Relaxed structures: BN

Biaxial strain was applied to BN in the (010) plane. Positive strain is tensile. The atoms and the rest of the lattice relaxed, so that the only stress is the imposed one.

BN (Fmm2), -0.75% biaxial strain in the (010) plane, relaxed in rev-vdW-DF2 (VASP):
{"group": "Fmm2", "cell": {"a": 2.494, "b": 6.553, "c": 4.312}, "sites": [["B", "4a", 0, 0, 0.9999], ["N", "4a", 0, 0, 0.3334]]}

BN (Fmm2), +0.75% biaxial strain in the (010) plane, relaxed in rev-vdW-DF2 (VASP):
{"group": "Fmm2", "cell": {"a": 2.531, "b": 6.562, "c": 4.377}, "sites": [["B", "4a", 0, 0, 0.0001], ["N", "4a", 0, 0, 0.6666]]}

BN (Fmm2), +1.5% biaxial strain in the (010) plane, other dimensions held, relaxed in rev-vdW-DF2 (VASP):
{"group": "Fmm2", "cell": {"a": 2.55, "b": 6.558, "c": 4.41}, "sites": [["B", "4a", 0, 0, 0.9999], ["N", "4a", 0, 0, 0.3334]]}
